Cubic Mn15Fe8B6 from first principles

The starting structure is that of Mn23C6 (Fm-3m), with the Mn on one of its sites replaced by Fe, and C replaced by B.

VASP relaxed the atoms and the lattice in PBE, with PBE PAW potentials (B, Mn_pv, Fe_pv), a 520 eV cutoff, Gaussian smearing of 0.1 eV and 5×5×5 k-points along the computed cell's own vectors. The spins are collinear and spin–orbit coupling is left out, so no moment has an orbital part. An atom's moment is the part within a sphere round it, so the atoms' moments needn't add up to the cell's. In a test, such moments on V to Ni lay typically 0.2 to 0.4 μB from measured ordered moments.

Computing times, on virtual CPUs of a shared Intel Xeon server
Method | k-points | Work | Runs | Total CPU time
PBE (VASP) | 5×5×5 | 1 cell of 29 atoms, relaxed | 2 | 9.8 h
A total includes any relaxation, mostly from another method's geometry, and further runs for band edges, spin states, other properties or references, whose cells and meshes can differ.

The PBE formation energy is against the pure elements, each relaxed by the same method, and has no fitted corrections. In a test on known compounds, such values lay typically 0.05 eV per atom from measured enthalpies, and over 0.18 in one case of ten. It doesn't show whether the crystal is stable against other compounds.

Net spin moment of the 29-atom cell: PBE gives 19.07 μB
Formation energy: PBE gives −0.203 eV/atom
Volume: PBE gives 9.95 Å³ per atom

In PBE the state given has antiparallel spins that don't cancel, and no gap or one of under 0.1 eV. Its spins started with sizes of 4 μB on Mn and 3 μB on Fe. The crystal was relaxed from a start with parallel spins. No other order was tried, so the true one is left open. The relaxation kept the symmetry of the atoms and their starting spins. Any distortions of under 0.02 Å were then averaged out.

The crystal is cubic (Fm-3m). Its 29-atom cell in extended XYZ format, in Å:
29
Lattice="0 5.2453 5.2453 5.2453 0 5.2453 5.2453 5.2453 0" pbc="T T T"
B 5.245 8.122 5.245
B 2.368 5.245 5.245
B 8.122 5.245 5.245
B 5.245 5.245 2.368
B 5.245 5.245 8.122
B 5.245 2.368 5.245
Mn 5.245 5.245 5.245
Mn 7.868 7.868 7.868
Mn 2.623 2.623 2.623
Mn 7.062 5.245 7.062
Mn 5.245 7.062 7.062
Mn 5.245 3.429 7.062
Mn 7.062 5.245 3.429
Mn 3.429 5.245 7.062
Mn 7.062 7.062 5.245
Mn 7.062 3.429 5.245
Mn 5.245 7.062 3.429
Mn 3.429 3.429 5.245
Mn 3.429 7.062 5.245
Mn 5.245 3.429 3.429
Mn 3.429 5.245 3.429
Fe 9.256 9.256 9.256
Fe 1.234 4.011 4.011
Fe 4.011 1.234 4.011
Fe 4.011 4.011 1.234
Fe 6.48 9.256 6.48
Fe 6.48 6.48 9.256
Fe 9.256 6.48 6.48
Fe 1.234 1.234 1.234

Spin moments in μB, in the same order of atoms:
PBE: −0.08 −0.08 −0.08 −0.08 −0.08 −0.08 2.73 −2.69 −2.69 0.85 0.85 0.85 0.85 0.85 0.85 0.85 0.85 0.85 0.85 0.85 0.85 1.50 1.50 1.50 1.50 1.50 1.50 1.50 1.50